Relaxed structures: LuScInF7

In LuScInF7, every Sc atom was replaced by Y or La. Each began in the structure of LuScInF7, and the atoms and the lattice relaxed within its symmetry.

LuScInF7 (Amm2), relaxed in r2SCAN+rVV10:
{"group": "Amm2", "cell": {"a": 4.162, "b": 6.69, "c": 10.853}, "sites": [["F", "2a", 0, 0, 0.0062], ["F", "2b", 0.5, 0, 0.2018], ["F", "2b", 0.5, 0, 0.7933], ["F", "4d", 0, 0.1816, 0.3543], ["F", "4d", 0, 0.1971, 0.6447], ["In", "2b", 0.5, 0, 0.4982], ["Lu", "2a", 0, 0, 0.8089], ["Sc", "2a", 0, 0, 0.1936]]}

YLuInF7 (Amm2), unstable to distortion according to a learned potential, relaxed in PBEsol:
{"group": "Amm2", "cell": {"a": 4.29, "b": 6.931, "c": 11.15}, "sites": [["F", "2a", 0, 0, 0.9979], ["F", "2b", 0.5, 0, 0.2081], ["F", "2b", 0.5, 0, 0.7951], ["F", "4d", 0, 0.1862, 0.6445], ["F", "4d", 0, 0.1917, 0.3556], ["In", "2b", 0.5, 0, 0.5001], ["Lu", "2a", 0, 0, 0.8061], ["Y", "2a", 0, 0, 0.1925]]}

YLuInF7 (Amm2), unstable to distortion according to a learned potential, relaxed in r2SCAN+rVV10:
{"group": "Amm2", "cell": {"a": 4.289, "b": 6.913, "c": 11.132}, "sites": [["F", "2a", 0, 0, 0.9975], ["F", "2b", 0.5, 0, 0.2106], ["F", "2b", 0.5, 0, 0.7944], ["F", "4d", 0, 0.1858, 0.6437], ["F", "4d", 0, 0.1919, 0.3563], ["In", "2b", 0.5, 0, 0.4993], ["Lu", "2a", 0, 0, 0.8058], ["Y", "2a", 0, 0, 0.1924]]}

LaLuInF7 (Amm2), unstable to distortion according to a learned potential, relaxed in PBEsol:
{"group": "Amm2", "cell": {"a": 4.367, "b": 7.177, "c": 11.503}, "sites": [["F", "2a", 0, 0, 0.9882], ["F", "2b", 0.5, 0, 0.2458], ["F", "2b", 0.5, 0, 0.7963], ["F", "4d", 0, 0.1785, 0.6444], ["F", "4d", 0, 0.2029, 0.355], ["In", "2b", 0.5, 0, 0.4822], ["La", "2a", 0, 0, 0.1877], ["Lu", "2a", 0, 0, 0.8009]]}

LaLuInF7 (Amm2), unstable to distortion according to a learned potential, relaxed in r2SCAN+rVV10:
{"group": "Amm2", "cell": {"a": 4.355, "b": 7.167, "c": 11.509}, "sites": [["F", "2a", 0, 0, 0.9871], ["F", "2b", 0.5, 0, 0.2505], ["F", "2b", 0.5, 0, 0.7956], ["F", "4d", 0, 0.1779, 0.6436], ["F", "4d", 0, 0.2033, 0.3553], ["In", "2b", 0.5, 0, 0.4818], ["La", "2a", 0, 0, 0.187], ["Lu", "2a", 0, 0, 0.8003]]}

YLuInF7 (Amm2), held on the lattice of LuScInF7, relaxed in r2SCAN:
{"group": "Amm2", "cell": {"a": 4.178, "b": 6.716, "c": 10.92}, "sites": [["F", "2a", 0, 0, 0.997], ["F", "2b", 0.5, 0, 0.224], ["F", "2b", 0.5, 0, 0.7878], ["F", "4d", 0, 0.1856, 0.6391], ["F", "4d", 0, 0.1909, 0.3599], ["In", "2b", 0.5, 0, 0.4965], ["Lu", "2a", 0, 0, 0.8045], ["Y", "2a", 0, 0, 0.1921]]}

YLuInF7 (Amm2), held on the lattice of LuScInF7, relaxed in PBEsol:
{"group": "Amm2", "cell": {"a": 4.165, "b": 6.711, "c": 10.869}, "sites": [["F", "2a", 0, 0, 0.9974], ["F", "2b", 0.5, 0, 0.2241], ["F", "2b", 0.5, 0, 0.7859], ["F", "4d", 0, 0.1861, 0.6388], ["F", "4d", 0, 0.191, 0.3603], ["In", "2b", 0.5, 0, 0.4973], ["Lu", "2a", 0, 0, 0.8044], ["Y", "2a", 0, 0, 0.1927]]}

YLuInF7 (Amm2), held on the lattice of LuScInF7, relaxed in r2SCAN+rVV10:
{"group": "Amm2", "cell": {"a": 4.161, "b": 6.69, "c": 10.854}, "sites": [["F", "2a", 0, 0, 0.997], ["F", "2b", 0.5, 0, 0.2266], ["F", "2b", 0.5, 0, 0.7855], ["F", "4d", 0, 0.1856, 0.638], ["F", "4d", 0, 0.191, 0.3609], ["In", "2b", 0.5, 0, 0.4967], ["Lu", "2a", 0, 0, 0.8041], ["Y", "2a", 0, 0, 0.1924]]}
